TaMnC (I-4m2)

TaMnC was built from NbMnC (I-4m2; itself made from Mo2N by substitution) by replacing Nb by Ta.

PBEsol: plane-wave DFT (GPAW), gave the structure
PET-OMat-S: machine-learned potential, relaxed for itself
r2SCAN: meta-GGA DFT (VASP), at the PBEsol geometry
PBE: plane-wave DFT (Quantum ESPRESSO), at the PBEsol geometry

Computing times, on virtual CPUs of a shared server
Method | k-points | One run
PBEsol (GPAW) | 13×13×13 | 3 min on 8 CPUs
PBE (Quantum ESPRESSO) | 13×13×13 | not given
r2SCAN (VASP) | 13×13×13 | not given
PET-OMat-S | n/a | under 1 s on 1 CPU
One run is the wall time to compute the 6-atom cell from scratch, at fixed geometry with those k-points, plus any analysis of its bands, orbitals and charges, which differs between methods.

A machine-learned potential finds that this structure, once disturbed, distorts and gains at least 42 meV per atom. The density of states is a broadened average over interpolated bands, and can be 20% or more from the value at the Fermi level itself. The formation energy's elemental references include diamond-cubic C and antiferromagnetic fcc Mn. Bulk TaMnC was computed with parallel spins. At its relaxed geometry under PBEsol, one antiparallel start ends about 25 meV per magnetic atom lower, so the moment, gap and stability given are not the ground state's.

The crystal is tetragonal, I-4m2 (No. 119), with a = 4.244 Å, c = 7.951 Å. Its sites are C 2d (1/2, 0, 1/4), 2b (0, 0, 1/2); Mn 4f (1/2, 0, 0.001); Ta 4e (0, 0, 0.244).

Property | Method and value
Formation energy (eV/atom) | PBEsol gives −0.087, PET-OMat-S gives −0.134
Spin moment per atom (μB) | PBEsol gives 0.65, r2SCAN gives 0.83, PBE gives 0.69
Volume per atom (Å³) | PBEsol gives 11.93, PET-OMat-S gives 12.36
Bulk modulus (GPa) | PET-OMat-S gives 100
Density of states at E_F (states/eV per atom) | PBEsol gives 0.66, r2SCAN gives 0.60, PBE gives 0.55

It has no band gap in PBEsol, and the states at the Fermi level are mainly Mn d and Ta d.

At 0 K, PET-OMat-S finds it unstable, with imaginary vibration in a supercell of 48 atoms (down to 40i cm⁻¹).